Computed properties of Ba2SrTi3O9 (P-3m1)

The starting structure is that of BaTiO3 (Pm-3m), with 1/3 of the Ba replaced by Sr in one ordered arrangement.

PBE: plane-wave DFT (VASP), gave the structure
SevenNet-l3i5: machine-learned potential, relaxed for itself
r2SCAN+rVV10: meta-GGA DFT (VASP), at the PBE geometry

Computing times, on virtual CPUs of a shared server
Method | k-points | One run
PBE (VASP) | 7×7×5 | 4.7 min on 2 CPUs
r2SCAN+rVV10 (VASP) | 7×7×5 | 14 min on 2 CPUs
SevenNet-l3i5 | n/a | 1.2 s on 1 CPU
One run is the wall time to compute the 15-atom cell from scratch, at fixed geometry with those k-points, plus any analysis of its bands, orbitals and charges, which differs between methods.

A machine-learned potential finds that this structure, once disturbed, distorts and gains at least 8 meV per atom.

data_Ba2SrTi3O9
_symmetry_space_group_name_H-M 'P-3m1'
_symmetry_Int_Tables_number 164
_cell_length_a 5.664
_cell_length_b 5.664
_cell_length_c 6.929
_cell_angle_alpha 90
_cell_angle_beta 90
_cell_angle_gamma 120
loop_
_atom_site_label
_atom_site_fract_x
_atom_site_fract_y
_atom_site_fract_z
O1 0.1652 0.3304 0.3298
O2 0 0.5 0
Ti1 0.3333 0.6667 0.1648
Ti2 0 0 0.5
Sr1 0 0 0
Ba1 0.6667 0.3333 0.3333

Ti has 6 O at 1.99 to 2.01 Å.

Property | PBE | SevenNet-l3i5 | r2SCAN+rVV10
Band gap (eV) | 1.73 | n/a | 2.11
Formation energy (eV/atom) | −3.105 | −3.098 | n/a
Volume per atom (Å³) | 12.83 | 12.85 | n/a
Bulk modulus (GPa) | n/a | 163 | n/a
Harmonic-mean electron mass (m_e) | 0.597 | n/a | 0.631

In PBE the gap is indirect; the valence edge is mainly O p; the conduction edge is mainly Ti d.

A sample of this composition has been made, with a cell that fits P4mm (Berenov et al., 2016).

At 0 K, SevenNet-l3i5 finds it unstable, with imaginary vibration at the zone centre (down to 202i cm⁻¹).